Relaxed structures: Ga2AlN3

Shear strain was applied to Ga2AlN3 between [100] and [001]. The strain is the decrease of the right angle between them, in hundredths of a radian. Indices refer to the conventional cell of the ordered crystal (I-4m2). On the cubic axes of the simpler crystal in which Al and Ga aren't told apart, [001] is of the type <100> and [100] is of the type <110>. Only the atoms relaxed in the strained cells.

Ga2AlN3 (I-4m2), +1.5% shear strain between [100] and [001], relaxed in PBEsol (VASP):
{"group": "Cm", "cell": {"a": 13.659, "b": 3.155, "c": 3.155, "beta": 102.49}, "sites": [["Al", "2a", 0.5, 0, 0.501], ["Ga", "2a", 0.1649, 0, 0.1665], ["Ga", "2a", 0.3351, 0.5, 0.8372], ["N", "2a", 0.0791, 0.5, 0.0771], ["N", "2a", 0.25, 0, 0.7485], ["N", "2a", 0.4209, 0.5, 0.4197]]}

Ga2AlN3 (I-4m2), +3% shear strain between [100] and [001], relaxed in PBEsol (VASP):
{"group": "Cm", "cell": {"a": 13.614, "b": 3.155, "c": 3.155, "beta": 101.68}, "sites": [["Al", "2a", 0.5, 0, 0.5019], ["Ga", "2a", 0.1648, 0, 0.1681], ["Ga", "2a", 0.3351, 0.5, 0.8393], ["N", "2a", 0.0792, 0.5, 0.075], ["N", "2a", 0.25, 0, 0.747], ["N", "2a", 0.4209, 0.5, 0.4186]]}

Ga2AlN3 (I-4m2), +4.5% shear strain between [100] and [001], relaxed in PBEsol (VASP):
{"group": "Cm", "cell": {"a": 13.57, "b": 3.155, "c": 3.156, "beta": 100.86}, "sites": [["Al", "2a", 0.4999, 0, 0.5029], ["Ga", "2a", 0.1648, 0, 0.1697], ["Ga", "2a", 0.335, 0.5, 0.8414], ["N", "2a", 0.0792, 0.5, 0.073], ["N", "2a", 0.2501, 0, 0.7456], ["N", "2a", 0.421, 0.5, 0.4174]]}
